Tetragonal Al2SnBi2 from first principles

Al2SnBi2 was derived from Ga2SnBi2 (I4/mmm) by replacing Ga by Al.

How was it computed?
Structure relaxed by PBEsol in the program VASP. Relaxed separately: the machine-learned potential PET-OMAD-S and r2SCAN (VASP).

Computing times, on virtual CPUs of a shared Intel Xeon server
Method | k-points | One run
PBEsol (VASP) | 9×9×9 | 67 s on 1 CPU
r2SCAN (VASP) | 9×9×9 | 2.1 min on 2 CPUs
MS-PBEl (VASP) | 9×9×9 | 3.2 min on 1 CPU
HSE06 (VASP) | 8×8×8 | 11 min on 16 CPUs
PET-OMAD-S | n/a | under 1 s on 1 CPU
One run is the wall time to compute the 5-atom cell from scratch, at fixed geometry with those k-points, plus any analysis of its bands, orbitals and charges, which differs between methods. HSE06 (VASP) takes its exact exchange from every second k-point along each axis.

A machine-learned potential finds that this structure, once disturbed, distorts and gains at least 56 meV per atom. Optical values are for the mean permittivity over polarisations, from direct transitions, broadened by 0.1 eV or more, and lack excitons, local fields and phonons. They have a k-mesh of their own (16×16×16), which can leave them a few per cent off. Free electrons have Gaussian fillings of 0.2 eV here, and an assumed damping of 0.1 eV. In tests on known metals, the reflectance of orange or red light was typically 5 points off, but up to 30 in coloured ones such as copper and gold. In tests on known crystals, the index and extinction at 193 nm were typically 0.1 off, and at times 0.6.

Where are the atoms?
data_Al2SnBi2
_symmetry_space_group_name_H-M 'I4/mmm'
_symmetry_Int_Tables_number 139
_cell_length_a 3.921
_cell_length_b 3.921
_cell_length_c 16.686
_cell_angle_alpha 90
_cell_angle_beta 90
_cell_angle_gamma 90
loop_
_atom_site_label
_atom_site_fract_x
_atom_site_fract_y
_atom_site_fract_z
Al1 0 0.5 0.25
Sn1 0 0 0
Bi1 0 0 0.3907

What is known of its stability?
At 0 K, PET-OMAD-S finds it unstable, with imaginary vibration in a supercell of 20 atoms (down to 33i cm⁻¹). In PBEsol it is unstable against its elements.

What does the calculation predict?
Property | PBEsol | PET-OMAD-S | r2SCAN
Formation energy (eV/atom) | 0.174 | 0.178 | 0.274
Volume per atom (Å³) | 25.66 | 25.83 | 26.87
Reflectance at 589 nm (%) | 81.6 | n/a | 68.4
Refractive index at 589 nm | 1.85 | n/a | 2.63
Extinction coefficient at 193 nm | 2.06 | n/a | 2.11
Bulk modulus (GPa) | n/a | 55 | n/a

It has no band gap in PBEsol. It has none in HSE06 either.